Relaxed structures: Y3Ru3Ga8

One point defect at a time was put into Y3Ru3Ga8: Y vacancy (12-fold site); Ga-on-Ru antisite (6-fold site); Ga interstitial. The perfect cell has 28 atoms. Its lattice was held, and the atoms relaxed.

A neutral Y vacancy (12-fold site) in Y3Ru3Ga8 (C2/m), 28-atom cell, relaxed in r2SCAN:
27
Lattice="-2.0843 -4.8371 -6.2479 2.0843 -4.8371 6.2479 -8.3309 0 -0.0021" pbc="T T T"
Ga -8.323 -6.138 -4.089
Ga -4.179 -6.136 -4.138
Ga -8.323 -3.536 -4.089
Ga -4.179 -3.538 -4.138
Y -6.242 -4.837 -2.03
Ga -4.109 -6.862 -1.552
Ga -4.109 -2.813 -1.552
Ga -8.389 -6.836 -1.523
Ga -8.389 -2.839 -1.523
Ru -6.244 -7.074 -0.002
Ru -2.093 -7.001 0.011
Ru -3.963 -4.837 -0.031
Ru -0.167 -4.837 0.013
Ru -2.093 -2.673 0.011
Ru -6.244 -2.6 -0.002
Ga -4.179 -6.886 1.485
Ga 0.008 -6.901 1.481
Ga -4.179 -2.789 1.485
Ga 0.008 -2.773 1.481
Y -6.249 -4.837 2.021
Y -2.074 -4.837 2.223
Ga -4.203 -6.155 4.123
Ga -4.203 -3.519 4.123
Ga 0.029 -6.149 4.15
Ga 0.029 -3.525 4.15
Y -6.233 -4.837 6.243
Y -2.096 -4.837 6.237

A neutral Y vacancy (12-fold site) in Y3Ru3Ga8 (C2/m), 28-atom cell, relaxed in PBEsol:
27
Lattice="-2.0715 -4.789 -6.2106 2.0715 -4.789 6.2106 -8.2799 0 -0.002" pbc="T T T"
Ga -8.276 -6.072 -4.065
Ga -4.149 -6.072 -4.114
Ga -8.276 -3.506 -4.065
Ga -4.149 -3.506 -4.114
Y -6.203 -4.789 -2.034
Ga -4.09 -6.8 -1.557
Ga -4.09 -2.778 -1.557
Ga -8.337 -6.765 -1.52
Ga -8.337 -2.813 -1.52
Ru -6.203 -6.979 -0.007
Ru -2.084 -6.905 0.008
Ru -3.901 -4.789 -0.037
Ru -0.179 -4.789 0.016
Ru -2.084 -2.673 0.008
Ru -6.203 -2.599 -0.007
Ga -4.155 -6.815 1.488
Ga 0.008 -6.836 1.481
Ga -4.155 -2.763 1.488
Ga 0.008 -2.742 1.481
Y -6.213 -4.789 2.028
Y -2.058 -4.789 2.238
Ga -4.184 -6.093 4.093
Ga 0.031 -6.08 4.124
Ga -4.184 -3.485 4.093
Ga 0.031 -3.498 4.124
Y -6.192 -4.789 6.207
Y -2.083 -4.789 6.201

A neutral Ga-on-Ru antisite (6-fold site) in Y3Ru3Ga8 (C2/m), 28-atom cell, relaxed in r2SCAN:
28
Lattice="-2.0843 -4.8371 -6.2479 2.0843 -4.8371 6.2479 -8.3309 0 -0.0021" pbc="T T T"
Ga -4.195 -3.586 -4.208
Ga -8.311 -3.531 -4.162
Ga -4.187 -6.157 -4.134
Ga -8.301 -6.076 -4.125
Y -2.096 -4.907 -2.258
Y -6.244 -4.848 -2.092
Ga -8.283 -2.757 -1.577
Ga -4.226 -2.737 -1.625
Ga -8.338 -6.881 -1.471
Ga -4.16 -6.917 -1.478
Y -8.287 -9.647 0.02
Y -4.21 -9.647 -0.023
Ru -6.248 -6.976 -0.002
Ru -2.083 -6.985 -0.001
Ru -4.084 -4.763 -0.016
Ru -0.081 -4.763 0.015
Ga -2.083 -2.963 -0.001
Ru -6.248 -2.573 -0.002
Ga -4.158 -6.881 1.468
Ga -0.005 -6.917 1.477
Ga -4.214 -2.757 1.574
Ga 0.06 -2.737 1.624
Y -6.252 -4.848 2.089
Y -2.07 -4.907 2.257
Ga 0.022 -6.157 4.133
Ga -4.195 -6.076 4.122
Ga 0.029 -3.586 4.207
Ga -4.186 -3.531 4.159

A neutral Ga-on-Ru antisite (6-fold site) in Y3Ru3Ga8 (C2/m), 28-atom cell, relaxed in PBEsol:
28
Lattice="-2.0715 -4.789 -6.2106 2.0715 -4.789 6.2106 -8.2799 0 -0.002" pbc="T T T"
Ga -4.17 -3.551 -4.193
Ga -4.163 -6.097 -4.123
Ga -8.248 -6.014 -4.103
Ga -8.257 -3.495 -4.139
Y -2.087 -4.849 -2.275
Y -6.203 -4.799 -2.112
Ga -8.233 -2.734 -1.57
Ga -4.199 -2.708 -1.62
Ga -4.134 -6.85 -1.488
Ga -8.288 -6.811 -1.479
Y -8.231 -9.548 0.019
Y -4.188 -9.548 -0.022
Ru -6.21 -6.878 -0.001
Ru -2.07 -6.872 0
Ru -4.072 -4.725 -0.02
Ru -0.068 -4.725 0.019
Ga -2.07 -2.982 0
Ru -6.21 -2.575 -0.001
Ga -0.006 -6.85 1.487
Ga -4.132 -6.811 1.476
Ga -4.187 -2.734 1.567
Ga 0.059 -2.708 1.619
Y -6.217 -4.799 2.109
Y -2.053 -4.849 2.274
Ga 0.023 -6.097 4.122
Ga -4.172 -6.014 4.1
Ga -4.163 -3.495 4.136
Ga 0.031 -3.551 4.192

A neutral Ga interstitial in Y3Ru3Ga8 (C2/m), 28-atom cell, relaxed in r2SCAN:
{"group": "C2/m", "cell": {"a": 13.173, "b": 9.674, "c": 8.331, "beta": 108.46}, "sites": [["Ga", "2c", 0, 0, 0.5], ["Ga", "8j", 0.1147, 0.2845, 0.3073], ["Ga", "8j", 0.1191, 0.2837, 0.8097], ["Ga", "8j", 0.1789, 0.1398, 0.0917], ["Ga", "8j", 0.1827, 0.1392, 0.5893], ["Ru", "4g", 0, 0.2729, 0], ["Ru", "4h", 0, 0.2528, 0.5], ["Ru", "4i", 0.0016, 0.5, 0.7487], ["Y", "4i", 0.0013, 0, 0.8161], ["Y", "4i", 0.1614, 0.5, 0.5789], ["Y", "4i", 0.1657, 0.5, 0.085]]}

A neutral Ga interstitial in Y3Ru3Ga8 (C2/m), 28-atom cell, relaxed in PBEsol:
{"group": "C2/m", "cell": {"a": 13.094, "b": 9.578, "c": 8.28, "beta": 108.46}, "sites": [["Ga", "2c", 0, 0, 0.5], ["Ga", "8j", 0.1151, 0.2839, 0.3074], ["Ga", "8j", 0.1194, 0.283, 0.8099], ["Ga", "8j", 0.179, 0.1394, 0.0919], ["Ga", "8j", 0.1834, 0.1395, 0.5895], ["Ru", "4g", 0, 0.2757, 0], ["Ru", "4h", 0, 0.2553, 0.5], ["Ru", "4i", 0.0016, 0.5, 0.7489], ["Y", "4i", 0.0013, 0, 0.8166], ["Y", "4i", 0.1622, 0.5, 0.5794], ["Y", "4i", 0.1673, 0.5, 0.0857]]}
